Computed properties of Pd8Zn (I4/mmm)

Pd8Zn was built from Pd8Al (I4/mmm) by replacing Al by Zn.

How was it computed?
We optimised the atoms and lattice with plane-wave r2SCAN, keeping the symmetry. For comparison we relaxed it with the hybrid HSE06 and PBEsol.

Computing times, on virtual CPUs of a shared Intel Xeon server
Method | k-points | One run
r2SCAN | 9×9×9 | 2.7 min on 2 CPUs
PBEsol | 9×9×9 | 3 min on 1 CPU
HSE06 | 9×9×9 | 2.1 min on 16 CPUs
One run is the wall time to compute the 9-atom cell from scratch, at fixed geometry with those k-points, plus any analysis of its bands, orbitals and charges, which differs between methods.

HSE06 tends to make a metal's bands too wide and its moments too large, so a GGA is often nearer to measurement. The density of states is a broadened average over interpolated bands, and can be 20% or more from the value at the Fermi level itself.

Where are the atoms?
The crystal is tetragonal (I4/mmm). Its primitive cell in POSCAR format:
Pd8Zn
1.0
-4.1383 4.1383 1.934
4.1383 -4.1383 1.934
4.1383 4.1383 -1.934
Zn Pd
1 8
Direct
0 0 0
0.3362 0.3362 0.6724
0.6638 0.6638 0.3276
0.3362 0.6638 0
0.6638 0.3362 0
0 0.3307 0.3307
0 0.6693 0.6693
0.3307 0 0.3307
0.6693 0 0.6693

What does the calculation predict?
Property | Method and value
Formation energy (eV/atom) | r2SCAN gives −0.171, HSE06 gives −0.229, PBEsol gives −0.158
Volume per atom (Å³) | r2SCAN gives 14.72, HSE06 gives 14.79, PBEsol gives 14.38
Bulk modulus (GPa) | PBEsol gives 197
Density of states at E_F (states/eV per atom) | r2SCAN gives 1.18, HSE06 gives 0.76, PBEsol gives 1.24
Shear modulus (GPa) | PBEsol gives 61
Debye temperature from elasticity (K) | PBEsol gives 313

It has no band gap in r2SCAN, and the states at the Fermi level are mainly Pd d. It has none in HSE06 either. The tight-binding model GFN1-xTB disagrees on the shear modulus, giving 18 GPa. The machine-learned potential PET-MAD-S 1.6 disagrees on the shear modulus, giving 41 GPa.

What is known of its stability?
At 0 K, r2SCAN finds no imaginary vibration at the zone centre.